Relaxed structures: Sn2Ge3Si3

In Sn2Ge3Si3, every Ge atom was replaced by C or Pb. Each began in the structure of Sn2Ge3Si3, and the atoms and the lattice relaxed within its symmetry.

Sn2Ge3Si3 (P3m1), relaxed in r2SCAN (our DFT code):
{"group": "P3m1", "cell": {"a": 4.098, "c": 13.543}, "sites": [["Ge", "1a", 0, 0, 0.0976], ["Ge", "1b", "1/3", "2/3", 0.1563], ["Ge", "1b", "1/3", "2/3", 0.3382], ["Si", "1a", 0, 0, 0.6042], ["Si", "1c", "2/3", "1/3", 0.6568], ["Si", "1c", "2/3", "1/3", 0.8321], ["Sn", "1a", 0, 0, 0.4122], ["Sn", "1a", 0, 0, 0.9025]]}

Sn2Ge3Si3 (P3m1), relaxed in PBEsol (our DFT code):
{"group": "P3m1", "cell": {"a": 4.087, "c": 13.51}, "sites": [["Ge", "1a", 0, 0, 0.0973], ["Ge", "1b", "1/3", "2/3", 0.1559], ["Ge", "1b", "1/3", "2/3", 0.338], ["Si", "1a", 0, 0, 0.6051], ["Si", "1c", "2/3", "1/3", 0.6563], ["Si", "1c", "2/3", "1/3", 0.8316], ["Sn", "1a", 0, 0, 0.4134], ["Sn", "1a", 0, 0, 0.9023]]}

Sn2Ge3Si3 (P3m1), relaxed in LDA (CP2K):
{"group": "P3m1", "cell": {"a": 4.036, "c": 13.323}, "sites": [["Ge", "1a", 0, 0, 0.0976], ["Ge", "1b", "1/3", "2/3", 0.1562], ["Ge", "1b", "1/3", "2/3", 0.3385], ["Si", "1a", 0, 0, 0.6037], ["Si", "1c", "2/3", "1/3", 0.6564], ["Si", "1c", "2/3", "1/3", 0.8329], ["Sn", "1a", 0, 0, 0.4119], ["Sn", "1a", 0, 0, 0.9028]]}

Sn2C3Si3 (P3m1), unstable to distortion according to a learned potential, relaxed in r2SCAN (our DFT code):
{"group": "P3m1", "cell": {"a": 3.657, "c": 11.987}, "sites": [["C", "1a", 0, 0, 0.1333], ["C", "1b", "1/3", "2/3", 0.1775], ["C", "1b", "1/3", "2/3", 0.3009], ["Si", "1a", 0, 0, 0.578], ["Si", "1c", "2/3", "1/3", 0.6506], ["Si", "1c", "2/3", "1/3", 0.8447], ["Sn", "1a", 0, 0, 0.3585], ["Sn", "1a", 0, 0, 0.9566]]}

Sn2C3Si3 (P3m1), unstable to distortion according to a learned potential, relaxed in PBEsol (our DFT code):
{"group": "P3m1", "cell": {"a": 3.606, "c": 12.058}, "sites": [["C", "1a", 0, 0, 0.1349], ["C", "1b", "1/3", "2/3", 0.1765], ["C", "1b", "1/3", "2/3", 0.2996], ["Si", "1a", 0, 0, 0.5761], ["Si", "1c", "2/3", "1/3", 0.6511], ["Si", "1c", "2/3", "1/3", 0.8434], ["Sn", "1a", 0, 0, 0.3591], ["Sn", "1a", 0, 0, 0.9593]]}

Sn2C3Si3 (P3m1), unstable to distortion according to a learned potential, relaxed in LDA (CP2K):
{"group": "P3m1", "cell": {"a": 3.558, "c": 11.925}, "sites": [["C", "1a", 0, 0, 0.1323], ["C", "1b", "1/3", "2/3", 0.1756], ["C", "1b", "1/3", "2/3", 0.3003], ["Si", "1a", 0, 0, 0.5765], ["Si", "1c", "2/3", "1/3", 0.6523], ["Si", "1c", "2/3", "1/3", 0.845], ["Sn", "1a", 0, 0, 0.3607], ["Sn", "1a", 0, 0, 0.9572]]}

Sn2Pb3Si3 (P3m1), unstable to distortion according to a learned potential, relaxed in r2SCAN (our DFT code):
{"group": "P3m1", "cell": {"a": 3.766, "c": 18.739}, "sites": [["Pb", "1a", 0, 0, 0.0339], ["Pb", "1b", "1/3", "2/3", 0.1719], ["Pb", "1b", "1/3", "2/3", 0.3545], ["Si", "1a", 0, 0, 0.6256], ["Si", "1c", "2/3", "1/3", 0.6689], ["Si", "1c", "2/3", "1/3", 0.7941], ["Sn", "1a", 0, 0, 0.4835], ["Sn", "1a", 0, 0, 0.8676]]}

Sn2Pb3Si3 (P3m1), unstable to distortion according to a learned potential, relaxed in PBEsol (our DFT code):
{"group": "P3m1", "cell": {"a": 3.681, "c": 18.863}, "sites": [["Pb", "1a", 0, 0, 0.0368], ["Pb", "1b", "1/3", "2/3", 0.1758], ["Pb", "1b", "1/3", "2/3", 0.3508], ["Si", "1a", 0, 0, 0.6228], ["Si", "1c", "2/3", "1/3", 0.6683], ["Si", "1c", "2/3", "1/3", 0.7922], ["Sn", "1a", 0, 0, 0.4823], ["Sn", "1a", 0, 0, 0.8711]]}

Sn2Pb3Si3 (P3m1), unstable to distortion according to a learned potential, relaxed in LDA (CP2K):
{"group": "P3m1", "cell": {"a": 3.675, "c": 18.322}, "sites": [["Pb", "1a", 0, 0, 0.0362], ["Pb", "1b", "1/3", "2/3", 0.1735], ["Pb", "1b", "1/3", "2/3", 0.3498], ["Si", "1a", 0, 0, 0.6236], ["Si", "1c", "2/3", "1/3", 0.6692], ["Si", "1c", "2/3", "1/3", 0.796], ["Sn", "1a", 0, 0, 0.4805], ["Sn", "1a", 0, 0, 0.8713]]}
